Relaxed structures: Co2NiSi6

In Co2NiSi6, one Ni atom in 4 was replaced by Cu, Zn or Pt. All runs used one cell of 36 atoms, in which the atoms and the lattice relaxed.

Cu substituting for Ni in Co2NiSi6 (C2/m), 1 in 4, relaxed in PBE:
{"group": "C2/m", "cell": {"a": 10.791, "b": 10.768, "c": 8.509, "beta": 108.48}, "sites": [["Co", "4i", 0.167, 0.5, 0.6679], ["Co", "4i", 0.1671, 0, 0.6688], ["Co", "8j", 0.0829, 0.2499, 0.3315], ["Cu", "2a", 0, 0, 0], ["Ni", "2b", 0, 0.5, 0], ["Ni", "4e", 0.25, 0.25, 0], ["Si", "4h", 0, 0.1249, 0.5], ["Si", "4h", 0, 0.3749, 0.5], ["Si", "8j", 0.0818, 0.3756, 0.829], ["Si", "8j", 0.0839, 0.1275, 0.8261], ["Si", "8j", 0.1671, 0.3754, 0.1707], ["Si", "8j", 0.1711, 0.1274, 0.1741], ["Si", "8j", 0.2498, 0.375, 0.4991]]}

Zn substituting for Ni in Co2NiSi6 (C2/m), 1 in 4, relaxed in PBE:
{"group": "C2/m", "cell": {"a": 10.817, "b": 10.815, "c": 8.537, "beta": 108.42}, "sites": [["Co", "4i", 0.1667, 0.5, 0.6677], ["Co", "4i", 0.1674, 0, 0.6686], ["Co", "8j", 0.0829, 0.2502, 0.3318], ["Ni", "2b", 0, 0.5, 0], ["Ni", "4e", 0.25, 0.25, 0], ["Si", "4h", 0, 0.1246, 0.5], ["Si", "4h", 0, 0.3753, 0.5], ["Si", "8j", 0.0812, 0.3761, 0.829], ["Si", "8j", 0.0859, 0.1307, 0.8218], ["Si", "8j", 0.1665, 0.3762, 0.1706], ["Si", "8j", 0.1752, 0.1303, 0.1786], ["Si", "8j", 0.2497, 0.375, 0.4987], ["Zn", "2a", 0, 0, 0]]}

Pt substituting for Ni in Co2NiSi6 (C2/m), 1 in 4, relaxed in PBE:
{"group": "C2/m", "cell": {"a": 10.792, "b": 10.783, "c": 8.588, "beta": 108.37}, "sites": [["Co", "4i", 0.1651, 0.5, 0.6688], ["Co", "4i", 0.1682, 0, 0.6647], ["Co", "8j", 0.0836, 0.252, 0.3343], ["Ni", "2b", 0, 0.5, 0], ["Ni", "4e", 0.25, 0.25, 0], ["Pt", "2a", 0, 0, 0], ["Si", "4h", 0, 0.1254, 0.5], ["Si", "4h", 0, 0.3761, 0.5], ["Si", "8j", 0.0817, 0.3753, 0.8298], ["Si", "8j", 0.0854, 0.1299, 0.82], ["Si", "8j", 0.1673, 0.3755, 0.1707], ["Si", "8j", 0.175, 0.1308, 0.1794], ["Si", "8j", 0.2496, 0.3757, 0.5015]]}
